Eu2CdAs2 (Cmc21)

The starting structure is Crystallography Open Database 4326006.

VASP relaxed the atoms and the lattice in PBE+U, with PBE PAW potentials (As, Cd, Eu), a 520 eV cutoff, Gaussian smearing of 0.1 eV, U = 6 eV on Eu f and 6×4×6 k-points along the computed cell's own vectors. The spins are collinear and spin–orbit coupling is left out, so no moment has an orbital part. An atom's moment is the part within a sphere round it, so the atoms' moments needn't add up to the cell's. In a test, a search of spin orders like the one below ended with antiparallel spins for three in four known antiferromagnets, and with parallel ones for seven in eight ferromagnets.

Computing times, on virtual CPUs of a shared Intel Xeon server
Method | k-points | Work | Runs | Total CPU time
PBE+U (VASP) | 6×4×6 | 1 cell of 10 atoms, relaxed | 8 | 59 h
A total includes any relaxation, mostly from another method's geometry, and further runs for band edges, spin states, other properties or references, whose cells and meshes can differ.

The PBE+U formation energy is against the pure elements, each relaxed by the same method, and has no fitted corrections. In a test on known compounds, such values lay typically 0.05 eV per atom from measured enthalpies, and over 0.18 in one case of ten. It doesn't show whether the crystal is stable against other compounds.

The crystal is orthorhombic, Cmc21 (No. 36), with a = 4.461 Å, b = 16.913 Å, c = 7.605 Å. These and the sites are of the conventional cell, and the computed one has 10 atoms.

Element | Site | Position | Spin moment in PBE+U (μB)
As | 4a | 0, 0.0634, 0.4422 | −0.05
As | 4a | 0, 0.3224, 0.4810 | −0.04
Cd | 4a | 0, 0.0966, 0.0768 | −0.01
Eu | 4a | 0, 0.7022, 0.3877 | 6.74
Eu | 4a | 0, 0.4649, 0.2364 | 6.73

Property | Method and value
Net spin moment of the 10-atom cell | PBE+U gives 28.00 μB
Formation energy | PBE+U gives −0.962 eV/atom
Volume | PBE+U gives 28.69 Å³ per atom

In PBE+U the state given has parallel spins, and a gap at the computed k-points. Its spins started with sizes of 7 μB on Eu. The crystal was first relaxed from a start with parallel spins, and two other patterns of signs were then tried at that geometry. The first state is the one given. The nearest other had antiparallel spins that cancel, and lay within 1 meV per atom of Eu of it, above or below. So small a difference leaves the true order open. The relaxation kept the symmetry of the atoms and their starting spins. Any distortions of under 0.02 Å were then averaged out.

The measured lattice constant a is 4.4418 Å at 150 K (Wang et al., 2011), while PBE+U gives 4.461 Å. The measured lattice constant b is 16.847 Å at 150 K (Wang et al., 2011), while PBE+U gives 16.913 Å. The measured lattice constant c is 7.4985 Å at 150 K (Wang et al., 2011), while PBE+U gives 7.605 Å. The measured ordered moment of Eu is 7 μB at 2 K (Zhou et al., 2026; it includes the orbital moment).